Computed properties of RbLaSn2O6 (I-42m)

This crystal was built from KLaSn2O6 (I-42m; itself made from SrRuO3 by substitution) by replacing K by Rb.

Method
We optimised the atoms and lattice with plane-wave PBEsol in VASP, keeping the symmetry. We then ran the hybrid HSE06@PBE (GPAW) and mBJ (VASP) on the result. For comparison we relaxed it with the machine-learned potential SevenNet-l3i5.

Computing times, on virtual CPUs of a shared server
Method | k-points | One run
PBEsol (VASP) | 7×7×7 | not given
mBJ (VASP) | 7×7×7 | not given
HSE06@PBE (GPAW) | 4×4×4 | 10 min on 4 CPUs
SevenNet-l3i5 | n/a | under 1 s on 1 CPU
One run is the wall time to compute the 10-atom cell from scratch, at fixed geometry with those k-points, plus any analysis of its bands, orbitals and charges, which differs between methods.

A machine-learned potential finds that this structure, once disturbed, distorts and gains at least 6 meV per atom.

Structure
The crystal is tetragonal (I-42m). Its primitive cell in fractional coordinates:
a, b, c = 5.789, 5.789, 5.789 Å; α, β, γ = 121.06°, 121.06°, 88.17°
O 0.0811 0.0811 0.61
O 0.5289 0.9189 0
O 0.9189 0.5289 0
O 0.4711 0.4711 0.39
O 0 0.5 0.5
O 0.5 0 0.5
Rb 0 0 0
Sn 0.75 0.25 0.5
Sn 0.25 0.75 0.5
La 0.5 0.5 0

La has 8 O at 2.44 to 2.85 Å; Sn has 6 O at 2.07 to 2.08 Å.

Properties
Property | Method and value
Band gap (eV) | PBEsol gives 1.49, HSE06@PBE gives 3.14, mBJ gives 2.76
Formation energy (eV/atom) | PBEsol gives −2.173, SevenNet-l3i5 gives −2.039
Volume per atom (Å³) | PBEsol gives 13.49, SevenNet-l3i5 gives 14.00
Harmonic-mean electron mass (m_e) | PBEsol gives 0.325, mBJ gives 0.353

In PBEsol the gap is direct; the valence edge is mainly O p.

Stability
At 0 K, SevenNet-l3i5 finds it unstable, with imaginary vibration at the zone centre (down to 106i cm⁻¹).